Relaxed structures: PbO2

In PbO2, one Pb atom in 8 was replaced by Cu, Pt or Au. All runs used one cell of 24 atoms, in which the atoms and the lattice relaxed.

PbO2 (P42/mnm), relaxed in vdW-DF2 (VASP):
{"group": "P4_2/mnm", "cell": {"a": 5.173, "c": 3.554}, "sites": [["O", "4g", 0.1925, 0.1925, 0.5], ["Pb", "2a", 0, 0, 0]]}

PbO2 (P42/mnm), relaxed in HISS (our DFT code):
{"group": "P4_2/mnm", "cell": {"a": 4.926, "c": 3.316}, "sites": [["O", "4g", 0.1925, 0.1925, 0.5], ["Pb", "2a", 0, 0, 0]]}

Cu substituting for Pb in PbO2 (P42/mnm), 1 in 8, spin-polarized, relaxed in r2SCAN (our DFT code):
{"group": "Immm", "cell": {"a": 6.992, "b": 7.057, "c": 13.235}, "sites": [["Cu", "2a", 0, 0, 0], ["O", "4g", 0, 0.2997, 0], ["O", "4h", 0, 0.304, 0.5], ["O", "8l", 0, 0.3087, 0.2517], ["O", "8m", 0.1799, 0, 0.1087], ["O", "8m", 0.1914, 0, 0.3711], ["Pb", "2c", 0, 0, 0.5], ["Pb", "4i", 0, 0, 0.2428], ["Pb", "4j", 0, 0.5, 0.123], ["Pb", "4j", 0, 0.5, 0.3775]]}

Cu substituting for Pb in PbO2 (P42/mnm), 1 in 8, spin-polarized, relaxed in PBEsol (our DFT code):
{"group": "Immm", "cell": {"a": 7.002, "b": 7.072, "c": 13.263}, "sites": [["Cu", "2a", 0, 0, 0], ["O", "4g", 0, 0.2992, 0], ["O", "4h", 0, 0.3042, 0.5], ["O", "8l", 0, 0.309, 0.2516], ["O", "8m", 0.1794, 0, 0.1084], ["O", "8m", 0.191, 0, 0.371], ["Pb", "2c", 0, 0, 0.5], ["Pb", "4i", 0, 0, 0.2426], ["Pb", "4j", 0, 0.5, 0.1229], ["Pb", "4j", 0, 0.5, 0.3775]]}

Cu substituting for Pb in PbO2 (P42/mnm), 1 in 8, spin-polarized, relaxed in vdW-DF2 (VASP):
{"group": "Immm", "cell": {"a": 7.261, "b": 7.33, "c": 13.778}, "sites": [["Cu", "2a", 0, 0, 0], ["O", "4g", 0, 0.3014, 0], ["O", "4h", 0, 0.3044, 0.5], ["O", "8l", 0, 0.309, 0.2516], ["O", "8m", 0.1795, 0, 0.109], ["O", "8m", 0.1911, 0, 0.3713], ["Pb", "2c", 0, 0, 0.5], ["Pb", "4i", 0, 0, 0.243], ["Pb", "4j", 0, 0.5, 0.1234], ["Pb", "4j", 0, 0.5, 0.3776]]}

Cu substituting for Pb in PbO2 (P42/mnm), 1 in 8, spin-polarized, relaxed in r2SCAN+rVV10 (our DFT code):
{"group": "Immm", "cell": {"a": 6.953, "b": 7.017, "c": 13.233}, "sites": [["Cu", "2a", 0, 0, 0], ["O", "4g", 0, 0.2986, 0], ["O", "4h", 0, 0.3038, 0.5], ["O", "8l", 0, 0.3086, 0.2516], ["O", "8m", 0.1803, 0, 0.1086], ["O", "8m", 0.1916, 0, 0.371], ["Pb", "2c", 0, 0, 0.5], ["Pb", "4i", 0, 0, 0.2427], ["Pb", "4j", 0, 0.5, 0.1228], ["Pb", "4j", 0, 0.5, 0.3775]]}

Au substituting for Pb in PbO2 (P42/mnm), 1 in 8, relaxed in r2SCAN (our DFT code):
{"group": "Immm", "cell": {"a": 7.032, "b": 7.04, "c": 13.514}, "sites": [["Au", "2a", 0, 0, 0], ["O", "4e", 0.2001, 0.5, 0.5], ["O", "4f", 0.1943, 0.5, 0], ["O", "8l", 0, 0.183, 0.1156], ["O", "8l", 0, 0.1931, 0.3734], ["O", "8m", 0.1915, 0.5, 0.2476], ["Pb", "2c", 0, 0, 0.5], ["Pb", "4i", 0, 0, 0.2481], ["Pb", "4j", 0, 0.5, 0.1227], ["Pb", "4j", 0, 0.5, 0.375]]}

Au substituting for Pb in PbO2 (P42/mnm), 1 in 8, relaxed in PBEsol (our DFT code):
{"group": "Immm", "cell": {"a": 7.036, "b": 7.047, "c": 13.529}, "sites": [["Au", "2a", 0, 0, 0], ["O", "4e", 0.2015, 0.5, 0.5], ["O", "4f", 0.1942, 0.5, 0], ["O", "8l", 0, 0.1823, 0.1151], ["O", "8l", 0, 0.1927, 0.3733], ["O", "8m", 0.1911, 0.5, 0.2477], ["Pb", "2c", 0, 0, 0.5], ["Pb", "4i", 0, 0, 0.2479], ["Pb", "4j", 0, 0.5, 0.1227], ["Pb", "4j", 0, 0.5, 0.3751]]}

Au substituting for Pb in PbO2 (P42/mnm), 1 in 8, relaxed in vdW-DF2 (VASP):
{"group": "Immm", "cell": {"a": 7.28, "b": 7.298, "c": 14.059}, "sites": [["Au", "2a", 0, 0, 0], ["O", "4e", 0.1996, 0.5, 0.5], ["O", "4f", 0.1941, 0.5, 0], ["O", "8l", 0, 0.1828, 0.1158], ["O", "8l", 0, 0.1927, 0.3735], ["O", "8m", 0.1911, 0.5, 0.2476], ["Pb", "2c", 0, 0, 0.5], ["Pb", "4i", 0, 0, 0.2481], ["Pb", "4j", 0, 0.5, 0.1225], ["Pb", "4j", 0, 0.5, 0.3746]]}

Au substituting for Pb in PbO2 (P42/mnm), 1 in 8, relaxed in r2SCAN+rVV10 (our DFT code):
{"group": "Immm", "cell": {"a": 6.998, "b": 7.003, "c": 13.511}, "sites": [["Au", "2a", 0, 0, 0], ["O", "4e", 0.2002, 0.5, 0.5], ["O", "4f", 0.1945, 0.5, 0], ["O", "8l", 0, 0.1833, 0.1156], ["O", "8l", 0, 0.1932, 0.3733], ["O", "8m", 0.1917, 0.5, 0.2477], ["Pb", "2c", 0, 0, 0.5], ["Pb", "4i", 0, 0, 0.248], ["Pb", "4j", 0, 0.5, 0.1227], ["Pb", "4j", 0, 0.5, 0.3751]]}
